Relaxed structures: Cu3Al

In Cu3Al, one Al atom in 8 was replaced by Mg, Au or Bi. All runs used one cell of 32 atoms, in which the atoms and the lattice relaxed.

Mg substituting for Al in Cu3Al (Pmmn), 1 in 8, relaxed in r2SCAN:
{"group": "Imm2", "cell": {"a": 8.402, "b": 10.326, "c": 8.963}, "sites": [["Al", "2a", 0, 0, 0.6669], ["Al", "2b", 0, 0.5, 0.1674], ["Al", "2b", 0, 0.5, 0.6678], ["Al", "8e", 0.2485, 0.248, 0.3315], ["Cu", "4c", 0.2466, 0.5, 0.8374], ["Cu", "4c", 0.2483, 0, 0.8358], ["Cu", "4d", 0, 0.1275, 0.4215], ["Cu", "4d", 0, 0.128, 0.9136], ["Cu", "4d", 0, 0.2503, 0.6664], ["Cu", "4d", 0, 0.2527, 0.1649], ["Cu", "4d", 0, 0.3743, 0.9187], ["Cu", "4d", 0, 0.3755, 0.4161], ["Cu", "8e", 0.2457, 0.373, 0.5801], ["Cu", "8e", 0.2497, 0.1242, 0.584], ["Mg", "2a", 0, 0, 0.1672]]}

Mg substituting for Al in Cu3Al (Pmmn), 1 in 8, relaxed in PBEsol:
{"group": "Imm2", "cell": {"a": 8.375, "b": 10.298, "c": 8.942}, "sites": [["Al", "2a", 0, 0, 0.6672], ["Al", "2b", 0, 0.5, 0.1676], ["Al", "2b", 0, 0.5, 0.6679], ["Al", "8e", 0.2485, 0.248, 0.3314], ["Cu", "4c", 0.2467, 0.5, 0.8376], ["Cu", "4c", 0.2484, 0, 0.8361], ["Cu", "4d", 0, 0.1274, 0.4213], ["Cu", "4d", 0, 0.1281, 0.9137], ["Cu", "4d", 0, 0.2503, 0.666], ["Cu", "4d", 0, 0.2527, 0.1646], ["Cu", "4d", 0, 0.3743, 0.9186], ["Cu", "4d", 0, 0.3753, 0.4162], ["Cu", "8e", 0.2459, 0.3731, 0.5801], ["Cu", "8e", 0.2497, 0.1241, 0.5839], ["Mg", "2a", 0, 0, 0.1671]]}

Mg substituting for Al in Cu3Al (Pmmn), 1 in 8, relaxed in HSE06:
{"group": "Imm2", "cell": {"a": 8.517, "b": 10.418, "c": 9.07}, "sites": [["Al", "2a", 0, 0, 0.6661], ["Al", "2b", 0, 0.5, 0.1672], ["Al", "2b", 0, 0.5, 0.6684], ["Al", "8e", 0.2485, 0.248, 0.3316], ["Cu", "4c", 0.2464, 0.5, 0.8363], ["Cu", "4c", 0.2481, 0, 0.8344], ["Cu", "4d", 0, 0.1279, 0.9132], ["Cu", "4d", 0, 0.1281, 0.4218], ["Cu", "4d", 0, 0.2503, 0.6678], ["Cu", "4d", 0, 0.2529, 0.1665], ["Cu", "4d", 0, 0.3743, 0.9194], ["Cu", "4d", 0, 0.3758, 0.4164], ["Cu", "8e", 0.2452, 0.3729, 0.5796], ["Cu", "8e", 0.2498, 0.1242, 0.5838], ["Mg", "2a", 0, 0, 0.1671]]}

Au substituting for Al in Cu3Al (Pmmn), 1 in 8, relaxed in r2SCAN:
{"group": "Imm2", "cell": {"a": 8.415, "b": 10.327, "c": 8.975}, "sites": [["Al", "2a", 0, 0, 0.6664], ["Al", "2b", 0, 0.5, 0.1659], ["Al", "2b", 0, 0.5, 0.6681], ["Al", "8e", 0.2498, 0.2494, 0.3324], ["Au", "2a", 0, 0, 0.1678], ["Cu", "4c", 0.245, 0.5, 0.8373], ["Cu", "4c", 0.2494, 0.5, 0.3341], ["Cu", "4d", 0, 0.1262, 0.9132], ["Cu", "4d", 0, 0.1281, 0.4217], ["Cu", "4d", 0, 0.2501, 0.6665], ["Cu", "4d", 0, 0.2545, 0.1659], ["Cu", "4d", 0, 0.3739, 0.9179], ["Cu", "4d", 0, 0.3756, 0.4172], ["Cu", "8e", 0.2457, 0.3732, 0.5805], ["Cu", "8e", 0.2497, 0.1243, 0.5832]]}

Au substituting for Al in Cu3Al (Pmmn), 1 in 8, relaxed in PBEsol:
{"group": "Imm2", "cell": {"a": 8.388, "b": 10.293, "c": 8.951}, "sites": [["Al", "2a", 0, 0, 0.6668], ["Al", "2b", 0, 0.5, 0.1662], ["Al", "2b", 0, 0.5, 0.6682], ["Al", "8e", 0.2497, 0.2493, 0.3321], ["Au", "2a", 0, 0, 0.1683], ["Cu", "4c", 0.2453, 0.5, 0.8374], ["Cu", "4c", 0.2492, 0.5, 0.3344], ["Cu", "4d", 0, 0.1261, 0.9137], ["Cu", "4d", 0, 0.1278, 0.4215], ["Cu", "4d", 0, 0.25, 0.6661], ["Cu", "4d", 0, 0.2544, 0.1655], ["Cu", "4d", 0, 0.3739, 0.9178], ["Cu", "4d", 0, 0.3754, 0.4175], ["Cu", "8e", 0.2461, 0.3735, 0.5805], ["Cu", "8e", 0.2498, 0.1243, 0.5831]]}

Au substituting for Al in Cu3Al (Pmmn), 1 in 8, relaxed in HSE06:
{"group": "Imm2", "cell": {"a": 8.518, "b": 10.408, "c": 9.092}, "sites": [["Al", "2a", 0, 0, 0.666], ["Al", "2b", 0, 0.5, 0.1654], ["Al", "2b", 0, 0.5, 0.6688], ["Al", "8e", 0.2497, 0.2491, 0.3322], ["Au", "2a", 0, 0, 0.1681], ["Cu", "4c", 0.2452, 0.5, 0.8358], ["Cu", "4c", 0.2492, 0.5, 0.3326], ["Cu", "4d", 0, 0.1258, 0.9137], ["Cu", "4d", 0, 0.1281, 0.4219], ["Cu", "4d", 0, 0.2501, 0.6681], ["Cu", "4d", 0, 0.2546, 0.1674], ["Cu", "4d", 0, 0.3739, 0.9186], ["Cu", "4d", 0, 0.3757, 0.4178], ["Cu", "8e", 0.246, 0.3733, 0.58], ["Cu", "8e", 0.2496, 0.1243, 0.5827]]}

Bi substituting for Al in Cu3Al (Pmmn), 1 in 8, relaxed in r2SCAN:
{"group": "Imm2", "cell": {"a": 8.454, "b": 10.446, "c": 9.052}, "sites": [["Al", "2a", 0, 0, 0.669], ["Al", "2b", 0, 0.5, 0.164], ["Al", "2b", 0, 0.5, 0.6654], ["Al", "8e", 0.2497, 0.2499, 0.3324], ["Bi", "2a", 0, 0, 0.1677], ["Cu", "4c", 0.2394, 0.5, 0.8423], ["Cu", "4c", 0.2495, 0, 0.8344], ["Cu", "4d", 0, 0.131, 0.9085], ["Cu", "4d", 0, 0.1316, 0.4293], ["Cu", "4d", 0, 0.2512, 0.6682], ["Cu", "4d", 0, 0.2605, 0.1645], ["Cu", "4d", 0, 0.3742, 0.9166], ["Cu", "4d", 0, 0.3761, 0.4137], ["Cu", "8e", 0.2393, 0.3694, 0.578], ["Cu", "8e", 0.2497, 0.1237, 0.5842]]}

Bi substituting for Al in Cu3Al (Pmmn), 1 in 8, relaxed in PBEsol:
{"group": "Imm2", "cell": {"a": 8.425, "b": 10.402, "c": 9.038}, "sites": [["Al", "2a", 0, 0, 0.6693], ["Al", "2b", 0, 0.5, 0.1648], ["Al", "2b", 0, 0.5, 0.6661], ["Al", "8e", 0.2496, 0.2496, 0.3317], ["Bi", "2a", 0, 0, 0.1683], ["Cu", "4c", 0.2397, 0.5, 0.8427], ["Cu", "4c", 0.2493, 0, 0.8347], ["Cu", "4d", 0, 0.131, 0.909], ["Cu", "4d", 0, 0.1314, 0.4295], ["Cu", "4d", 0, 0.2513, 0.6681], ["Cu", "4d", 0, 0.2602, 0.1642], ["Cu", "4d", 0, 0.3741, 0.917], ["Cu", "4d", 0, 0.3759, 0.414], ["Cu", "8e", 0.2397, 0.3697, 0.5774], ["Cu", "8e", 0.2497, 0.1237, 0.5841]]}

Bi substituting for Al in Cu3Al (Pmmn), 1 in 8, relaxed in HSE06:
{"group": "Imm2", "cell": {"a": 8.549, "b": 10.58, "c": 9.134}, "sites": [["Al", "2a", 0, 0, 0.6686], ["Al", "2b", 0, 0.5, 0.1626], ["Al", "2b", 0, 0.5, 0.664], ["Al", "8e", 0.2499, 0.2504, 0.3335], ["Bi", "2a", 0, 0, 0.1671], ["Cu", "4c", 0.2398, 0.5, 0.8409], ["Cu", "4c", 0.2498, 0, 0.834], ["Cu", "4d", 0, 0.1307, 0.9089], ["Cu", "4d", 0, 0.1312, 0.4284], ["Cu", "4d", 0, 0.2509, 0.6686], ["Cu", "4d", 0, 0.2602, 0.1649], ["Cu", "4d", 0, 0.3743, 0.9154], ["Cu", "4d", 0, 0.376, 0.4133], ["Cu", "8e", 0.2398, 0.3695, 0.5794], ["Cu", "8e", 0.2497, 0.1237, 0.5843]]}
